Relaxed structures: BaO8Cl2

One point defect at a time was put into BaO8Cl2: O vacancy (2-fold site); Cl vacancy; Ba vacancy. The perfect cell has 44 atoms. Its lattice was held, and the atoms relaxed.

BaO8Cl2 (Fddd), relaxed in r2SCAN:
{"group": "Fddd", "origin": 2, "cell": {"a": 7.278, "b": 11.702, "c": 14.4}, "sites": [["Ba", "8b", 0.125, 0.125, 0.625], ["Cl", "16f", 0.125, 0.3217, 0.125], ["O", "32h", 0.0319, 0.0021, 0.8944], ["O", "32h", 0.0876, 0.3534, 0.7042]]}

BaO8Cl2 (Fddd), relaxed in PBEsol:
{"group": "Fddd", "origin": 2, "cell": {"a": 7.283, "b": 11.606, "c": 14.373}, "sites": [["Ba", "8b", 0.125, 0.125, 0.625], ["Cl", "16f", 0.125, 0.3222, 0.125], ["O", "32h", 0.0323, 0.0018, 0.8949], ["O", "32h", 0.0866, 0.3515, 0.7045]]}

BaO8Cl2 (Fddd), relaxed in r2SCAN+D3(BJ):
{"group": "Fddd", "origin": 2, "cell": {"a": 7.244, "b": 11.647, "c": 14.304}, "sites": [["Ba", "8b", 0.125, 0.125, 0.625], ["Cl", "16f", 0.125, 0.3214, 0.125], ["O", "32h", 0.0325, 0.0015, 0.8946], ["O", "32h", 0.0874, 0.3534, 0.7046]]}

A neutral O vacancy (2-fold site) in BaO8Cl2 (Fddd), 44-atom cell, relaxed in r2SCAN:
43
Lattice="-7.2784 0 0 0 -5.8511 -7.2001 0 -5.8511 7.2001" pbc="T T T"
O -5.171 -6.126 -4.774
O -2.052 -5.585 -4.731
O -0.657 -7.289 -3.868
O -6.585 -4.441 -3.897
Cl -1.801 -6.478 -3.596
Cl -5.44 -5.254 -3.627
Ba -1.785 -2.933 -3.558
O -4.297 -4.439 -3.355
O -2.948 -7.293 -3.349
O -5.703 -6.134 -2.488
O -1.545 -5.612 -2.446
O -3.442 -2.624 -1.18
O -3.883 -9.002 -1.124
O -6.931 -8.533 -1.131
O -0.368 -3.259 -1.134
O -4.887 -4.306 -0.367
O -1.115 -10.188 -0.297
O -2.447 -7.324 -0.278
Ba -3.469 -11.648 0.023
Cl -7.226 -9.412 -0.002
Cl -3.599 -8.124 0.009
Ba 0 -5.836 0.001
Cl -3.753 -3.494 -0.046
Cl -7.272 -2.333 -0.008
O -6.114 -10.275 0.26
O -4.728 -7.294 0.291
O -2.635 -4.304 0.302
O -1.138 -1.458 0.262
O -0.198 -8.548 1.147
O -4.092 -2.591 1.063
O -3.327 -8.997 1.153
O -7.095 -3.244 1.175
O -1.54 -6.089 2.455
O -5.748 -5.625 2.534
O -4.321 -7.322 3.35
O -2.983 -4.416 3.308
Cl -1.83 -5.215 3.591
Ba -5.483 -2.942 3.577
Cl -5.455 -6.511 3.66
O -0.702 -4.388 3.885
O -6.596 -7.327 3.955
O -2.099 -6.096 4.729
O -5.173 -5.655 4.815

A neutral O vacancy (2-fold site) in BaO8Cl2 (Fddd), 44-atom cell, relaxed in PBEsol:
43
Lattice="-7.2833 0 0 0 -5.8032 -7.1864 0 -5.8032 7.1864" pbc="T T T"
O -5.164 -6.093 -4.771
O -2.047 -5.513 -4.729
O -0.642 -7.232 -3.877
O -6.58 -4.396 -3.885
Cl -1.792 -6.42 -3.595
Cl -5.433 -5.218 -3.616
Ba -1.782 -2.909 -3.543
O -2.942 -7.24 -3.347
O -4.283 -4.405 -3.336
O -5.704 -6.111 -2.478
O -1.53 -5.551 -2.438
O -3.448 -2.567 -1.186
O -3.874 -8.944 -1.126
O -6.913 -8.451 -1.136
O -0.418 -3.271 -1.13
O -4.942 -4.237 -0.401
O -1.103 -10.116 -0.305
O -2.425 -7.255 -0.287
Cl -3.791 -3.444 -0.056
Ba -3.442 -11.542 0.023
Cl -7.214 -9.337 -0.002
Cl -3.583 -8.056 0.009
Ba -7.272 -5.803 -0.003
Cl -0.022 -2.34 -0.003
O -6.099 -10.203 0.267
O -4.714 -7.22 0.296
O -2.689 -4.279 0.308
O -1.16 -1.447 0.276
O -0.189 -8.464 1.149
O -4.135 -2.531 1.057
O -3.305 -8.934 1.159
O -7.128 -3.259 1.185
O -1.531 -6.061 2.443
O -5.763 -5.566 2.527
O -4.328 -7.273 3.346
O -2.987 -4.377 3.288
Cl -1.83 -5.177 3.581
Ba -5.493 -2.92 3.561
Cl -5.46 -6.451 3.662
O -0.7 -4.345 3.883
O -6.607 -7.264 3.979
O -2.105 -6.065 4.724
O -5.164 -5.577 4.811

A neutral O vacancy (2-fold site) in BaO8Cl2 (Fddd), 44-atom cell, relaxed in r2SCAN+D3(BJ):
43
Lattice="-7.2437 0 0 0 -5.8237 -7.1521 0 -5.8237 7.1521" pbc="T T T"
O -5.148 -6.099 -4.748
O -2.046 -5.561 -4.705
O -6.562 -4.415 -3.875
O -0.653 -7.262 -3.839
Cl -1.796 -6.451 -3.57
Cl -5.417 -5.226 -3.603
Ba -1.778 -2.919 -3.539
O -2.942 -7.265 -3.32
O -4.276 -4.409 -3.333
O -5.679 -6.103 -2.464
O -1.541 -5.583 -2.422
O -3.417 -2.614 -1.177
O -3.874 -8.962 -1.123
O -6.901 -8.491 -1.13
O -0.347 -3.236 -1.135
O -4.851 -4.301 -0.36
O -1.127 -10.138 -0.3
O -2.436 -7.287 -0.277
Ba -3.468 -11.599 0.022
Cl -7.2 -9.371 -0.003
Cl -3.588 -8.084 0.01
Ba -7.243 -5.806 0.002
Cl -3.72 -3.486 -0.042
Cl -7.217 -2.309 -0.01
O -6.094 -10.241 0.257
O -4.715 -7.253 0.292
O -2.598 -4.291 0.302
O -1.116 -1.431 0.255
O -0.201 -8.508 1.147
O -4.057 -2.583 1.067
O -3.319 -8.958 1.153
O -7.046 -3.218 1.174
O -1.534 -6.062 2.431
O -5.722 -5.597 2.51
O -4.297 -7.293 3.323
O -2.976 -4.39 3.281
Cl -5.431 -6.484 3.633
Cl -1.824 -5.188 3.566
Ba -5.455 -2.929 3.557
O -6.57 -7.301 3.926
O -0.697 -4.361 3.86
O -2.092 -6.069 4.703
O -5.153 -5.631 4.79

A neutral Ba vacancy in BaO8Cl2 (Fddd), 44-atom cell, spin-polarized, relaxed in r2SCAN:
{"group": "C222", "cell": {"a": 11.702, "b": 14.4, "c": 7.278}, "sites": [["Ba", "2b", 0, 0.5, 0], ["Ba", "4k", 0.25, 0.25, 0.2561], ["Cl", "4e", 0.1954, 0, 0], ["Cl", "4f", 0.1929, 0.5, 0.5], ["Cl", "8l", 0.0521, 0.2508, 0.7534], ["O", "8l", 0.0192, 0.3326, 0.2121], ["O", "8l", 0.0236, 0.1728, 0.2733], ["O", "8l", 0.12, 0.4809, 0.656], ["O", "8l", 0.1204, 0.266, 0.5923], ["O", "8l", 0.125, 0.017, 0.843], ["O", "8l", 0.126, 0.2342, 0.9076], ["O", "8l", 0.229, 0.4207, 0.0342], ["O", "8l", 0.2366, 0.0797, 0.4632]]}

A neutral Ba vacancy in BaO8Cl2 (Fddd), 44-atom cell, spin-polarized, relaxed in PBEsol:
{"group": "C222", "cell": {"a": 11.606, "b": 14.373, "c": 7.283}, "sites": [["Ba", "2b", 0, 0.5, 0], ["Ba", "4k", 0.25, 0.25, 0.2547], ["Cl", "4e", 0.197, 0, 0], ["Cl", "4f", 0.1915, 0.5, 0.5], ["Cl", "8l", 0.0516, 0.2508, 0.7538], ["O", "8l", 0.0205, 0.3332, 0.2114], ["O", "8l", 0.0255, 0.1725, 0.2728], ["O", "8l", 0.1175, 0.4801, 0.6562], ["O", "8l", 0.1208, 0.2658, 0.5918], ["O", "8l", 0.1263, 0.0177, 0.8422], ["O", "8l", 0.1267, 0.234, 0.9083], ["O", "8l", 0.2257, 0.4203, 0.0354], ["O", "8l", 0.237, 0.0801, 0.4621]]}

A neutral Ba vacancy in BaO8Cl2 (Fddd), 44-atom cell, spin-polarized, relaxed in r2SCAN+D3(BJ):
{"group": "C222", "cell": {"a": 11.647, "b": 14.304, "c": 7.244}, "sites": [["Ba", "2b", 0, 0.5, 0], ["Ba", "4k", 0.25, 0.25, 0.2555], ["Cl", "4e", 0.1945, 0, 0], ["Cl", "4f", 0.194, 0.5, 0.5], ["Cl", "8l", 0.0524, 0.2503, 0.7527], ["O", "8l", 0.0195, 0.3323, 0.2122], ["O", "8l", 0.0231, 0.1716, 0.2749], ["O", "8l", 0.1208, 0.481, 0.6568], ["O", "8l", 0.1212, 0.2663, 0.5914], ["O", "8l", 0.1238, 0.0169, 0.8422], ["O", "8l", 0.1265, 0.2335, 0.9077], ["O", "8l", 0.2295, 0.4202, 0.0339], ["O", "8l", 0.2351, 0.0802, 0.4636]]}
